Relaxed structures: WMoC2

The amount of Nb in WMoC2 was varied, by putting it in place of one Mo atom in cells of 32 and 16 atoms. In each cell the atoms and the lattice relaxed.

Nb substituting for Mo in WMoC2 (Pmm2), 12.5% Nb, relaxed in PBEsol:
{"group": "Fmm2", "cell": {"a": 11.28, "b": 11.608, "c": 10.06}, "sites": [["C", "8d", 0.1248, 0, 0.6673], ["C", "8d", 0.127, 0, 0.1692], ["C", "16e", 0.1249, 0.2498, 0.1671], ["C", "16e", 0.1249, 0.1249, 0.4162], ["C", "16e", 0.1272, 0.1265, 0.9151], ["Mo", "4a", 0, 0, 0.4999], ["Mo", "8b", 0.25, 0.25, 0.4992], ["Mo", "8c", 0, 0.2493, 0.4999], ["Mo", "8d", 0.2497, 0, 0.4998], ["Nb", "4a", 0, 0, 0.9999], ["W", "8c", 0, 0.1251, 0.7496], ["W", "8c", 0, 0.1252, 0.2508], ["W", "16e", 0.25, 0.1251, 0.2504]]}

Nb substituting for Mo in WMoC2 (Pmm2), 25% Nb, relaxed in PBEsol:
{"group": "Fmm2", "cell": {"a": 5.816, "b": 11.298, "c": 10.09}, "sites": [["C", "8c", 0, 0.1245, 0.3324], ["C", "8c", 0, 0.127, 0.8312], ["C", "16e", 0.248, 0.1273, 0.5849], ["Mo", "4a", 0, 0, 0.4998], ["Mo", "8c", 0, 0.2497, 0.5008], ["Nb", "4a", 0, 0, 0], ["W", "8b", 0.25, 0.25, 0.2493], ["W", "8d", 0.2497, 0, 0.2498]]}
